Relaxed structures: Sn2SSe3

Biaxial strain was applied to Sn2SSe3 in the (0001) plane. Positive strain is tensile. Indices refer to the conventional cell of the ordered crystal (P-3m1). The atoms and the rest of the lattice relaxed, so that the only stress is the imposed one.

Sn2SSe3 (P-3m1), relaxed in PBE+D3 (CP2K):
{"group": "P-3m1", "cell": {"a": 3.839, "c": 24.411}, "sites": [["S", "2d", "1/3", "2/3", 0.9449], ["Se", "2d", "1/3", "2/3", 0.1804], ["Se", "2d", "1/3", "2/3", 0.4379], ["Se", "2d", "1/3", "2/3", 0.6944], ["Sn", "2c", 0, 0, 0.1146], ["Sn", "2c", 0, 0, 0.3718]]}

Sn2SSe3 (P-3m1), -1% biaxial strain in the (0001) plane, relaxed in r2SCAN+D3(BJ) (VASP):
{"group": "P-3m1", "cell": {"a": 3.747, "c": 24.797}, "sites": [["S", "2d", "1/3", "2/3", 0.9407], ["Se", "2d", "1/3", "2/3", 0.1816], ["Se", "2d", "1/3", "2/3", 0.437], ["Se", "2d", "1/3", "2/3", 0.692], ["Sn", "2c", 0, 0, 0.1173], ["Sn", "2c", 0, 0, 0.3725]]}

Sn2SSe3 (P-3m1), -1% biaxial strain in the (0001) plane, relaxed in PBE+D3(BJ) (VASP):
{"group": "P-3m1", "cell": {"a": 3.759, "c": 24.056}, "sites": [["S", "2d", "1/3", "2/3", 0.9432], ["Se", "2d", "1/3", "2/3", 0.1844], ["Se", "2d", "1/3", "2/3", 0.4399], ["Se", "2d", "1/3", "2/3", 0.6949], ["Sn", "2c", 0, 0, 0.1172], ["Sn", "2c", 0, 0, 0.3725]]}

Sn2SSe3 (P-3m1), -1% biaxial strain in the (0001) plane, relaxed in PBE+D3 (CP2K):
{"group": "P-3m1", "cell": {"a": 3.801, "c": 24.671}, "sites": [["S", "2d", "1/3", "2/3", 0.9443], ["Se", "2d", "1/3", "2/3", 0.1806], ["Se", "2d", "1/3", "2/3", 0.4377], ["Se", "2d", "1/3", "2/3", 0.694], ["Sn", "2c", 0, 0, 0.1151], ["Sn", "2c", 0, 0, 0.3718]]}

Sn2SSe3 (P-3m1), -0.5% biaxial strain in the (0001) plane, relaxed in r2SCAN+D3(BJ) (VASP):
{"group": "P-3m1", "cell": {"a": 3.766, "c": 24.699}, "sites": [["S", "2d", "1/3", "2/3", 0.9408], ["Se", "2d", "1/3", "2/3", 0.1815], ["Se", "2d", "1/3", "2/3", 0.437], ["Se", "2d", "1/3", "2/3", 0.692], ["Sn", "2c", 0, 0, 0.1172], ["Sn", "2c", 0, 0, 0.3725]]}

Sn2SSe3 (P-3m1), -0.5% biaxial strain in the (0001) plane, relaxed in PBE+D3(BJ) (VASP):
{"group": "P-3m1", "cell": {"a": 3.778, "c": 23.938}, "sites": [["S", "2d", "1/3", "2/3", 0.9434], ["Se", "2d", "1/3", "2/3", 0.1843], ["Se", "2d", "1/3", "2/3", 0.4399], ["Se", "2d", "1/3", "2/3", 0.695], ["Sn", "2c", 0, 0, 0.1171], ["Sn", "2c", 0, 0, 0.3724]]}

Sn2SSe3 (P-3m1), -0.5% biaxial strain in the (0001) plane, relaxed in PBE+D3 (CP2K):
{"group": "P-3m1", "cell": {"a": 3.82, "c": 24.543}, "sites": [["S", "2d", "1/3", "2/3", 0.9446], ["Se", "2d", "1/3", "2/3", 0.1805], ["Se", "2d", "1/3", "2/3", 0.4378], ["Se", "2d", "1/3", "2/3", 0.6942], ["Sn", "2c", 0, 0, 0.1149], ["Sn", "2c", 0, 0, 0.3718]]}

Sn2SSe3 (P-3m1), +0.5% biaxial strain in the (0001) plane, relaxed in r2SCAN+D3(BJ) (VASP):
{"group": "P-3m1", "cell": {"a": 3.804, "c": 24.496}, "sites": [["S", "2d", "1/3", "2/3", 0.9409], ["Se", "2d", "1/3", "2/3", 0.1813], ["Se", "2d", "1/3", "2/3", 0.437], ["Se", "2d", "1/3", "2/3", 0.6922], ["Sn", "2c", 0, 0, 0.117], ["Sn", "2c", 0, 0, 0.3724]]}

Sn2SSe3 (P-3m1), +0.5% biaxial strain in the (0001) plane, relaxed in PBE+D3(BJ) (VASP):
{"group": "P-3m1", "cell": {"a": 3.816, "c": 23.682}, "sites": [["S", "2d", "1/3", "2/3", 0.9438], ["Se", "2d", "1/3", "2/3", 0.1841], ["Se", "2d", "1/3", "2/3", 0.44], ["Se", "2d", "1/3", "2/3", 0.6954], ["Sn", "2c", 0, 0, 0.1167], ["Sn", "2c", 0, 0, 0.3723]]}

Sn2SSe3 (P-3m1), +0.5% biaxial strain in the (0001) plane, relaxed in PBE+D3 (CP2K):
{"group": "P-3m1", "cell": {"a": 3.858, "c": 24.268}, "sites": [["S", "2d", "1/3", "2/3", 0.9452], ["Se", "2d", "1/3", "2/3", 0.1803], ["Se", "2d", "1/3", "2/3", 0.4379], ["Se", "2d", "1/3", "2/3", 0.6946], ["Sn", "2c", 0, 0, 0.1144], ["Sn", "2c", 0, 0, 0.3716]]}

Sn2SSe3 (P-3m1), +1% biaxial strain in the (0001) plane, relaxed in r2SCAN+D3(BJ) (VASP):
{"group": "P-3m1", "cell": {"a": 3.823, "c": 24.384}, "sites": [["S", "2d", "1/3", "2/3", 0.9411], ["Se", "2d", "1/3", "2/3", 0.1812], ["Se", "2d", "1/3", "2/3", 0.437], ["Se", "2d", "1/3", "2/3", 0.6923], ["Sn", "2c", 0, 0, 0.1169], ["Sn", "2c", 0, 0, 0.3724]]}

Sn2SSe3 (P-3m1), +1% biaxial strain in the (0001) plane, relaxed in PBE+D3(BJ) (VASP):
{"group": "P-3m1", "cell": {"a": 3.835, "c": 23.545}, "sites": [["S", "2d", "1/3", "2/3", 0.944], ["Se", "2d", "1/3", "2/3", 0.1841], ["Se", "2d", "1/3", "2/3", 0.44], ["Se", "2d", "1/3", "2/3", 0.6956], ["Sn", "2c", 0, 0, 0.1166], ["Sn", "2c", 0, 0, 0.3722]]}

Sn2SSe3 (P-3m1), +1% biaxial strain in the (0001) plane, relaxed in PBE+D3 (CP2K):
{"group": "P-3m1", "cell": {"a": 3.878, "c": 24.115}, "sites": [["S", "2d", "1/3", "2/3", 0.9456], ["Se", "2d", "1/3", "2/3", 0.1801], ["Se", "2d", "1/3", "2/3", 0.4379], ["Se", "2d", "1/3", "2/3", 0.6949], ["Sn", "2c", 0, 0, 0.1141], ["Sn", "2c", 0, 0, 0.3715]]}

Sn2SSe3 (P-3m1), +1% biaxial strain in the (0001) plane, other dimensions held, relaxed in r2SCAN+D3(BJ) (VASP):
{"group": "P-3m1", "cell": {"a": 3.823, "c": 24.592}, "sites": [["S", "2d", "1/3", "2/3", 0.9406], ["Se", "2d", "1/3", "2/3", 0.1808], ["Se", "2d", "1/3", "2/3", 0.4365], ["Se", "2d", "1/3", "2/3", 0.6918], ["Sn", "2c", 0, 0, 0.1169], ["Sn", "2c", 0, 0, 0.3724]]}

Sn2SSe3 (P-3m1), +1% biaxial strain in the (0001) plane, other dimensions held, relaxed in PBE+D3(BJ) (VASP):
{"group": "P-3m1", "cell": {"a": 3.835, "c": 23.814}, "sites": [["S", "2d", "1/3", "2/3", 0.9432], ["Se", "2d", "1/3", "2/3", 0.1836], ["Se", "2d", "1/3", "2/3", 0.4395], ["Se", "2d", "1/3", "2/3", 0.6948], ["Sn", "2c", 0, 0, 0.1168], ["Sn", "2c", 0, 0, 0.3723]]}

Sn2SSe3 (P-3m1), +1% biaxial strain in the (0001) plane, other dimensions held, relaxed in PBE+D3 (CP2K):
{"group": "P-3m1", "cell": {"a": 3.878, "c": 24.405}, "sites": [["S", "2d", "1/3", "2/3", 0.945], ["Se", "2d", "1/3", "2/3", 0.1795], ["Se", "2d", "1/3", "2/3", 0.4373], ["Se", "2d", "1/3", "2/3", 0.6941], ["Sn", "2c", 0, 0, 0.1141], ["Sn", "2c", 0, 0, 0.3716]]}
